Relaxed structures: GeSiO4

In GeSiO4, every Ge atom was replaced by Ti, Sn or Hf. Each began in the structure of GeSiO4, and the atoms and the lattice relaxed within its symmetry.

HfSiO4 (P63mc), relaxed in PBE (VASP):
{"group": "P6_3mc", "cell": {"a": 5.834, "c": 9.505}, "sites": [["Hf", "2b", "1/3", "2/3", 0.4379], ["O", "2b", "1/3", "2/3", 0.2342], ["O", "6c", 0.0285, 0.5143, 0.0051], ["Si", "2b", "1/3", "2/3", 0.0624]]}

TiSiO4 (P63), held on the lattice of GeSiO4, relaxed in PBE (VASP) (doubtful):
{"group": "P6_3", "cell": {"a": 5.136, "c": 8.944}, "sites": [["O", "2b", "1/3", "2/3", 0.2413], ["O", "6c", 0.022, 0.3792, 0.0025], ["Si", "2b", "1/3", "2/3", 0.0612], ["Ti", "2b", "1/3", "2/3", 0.4399]]}
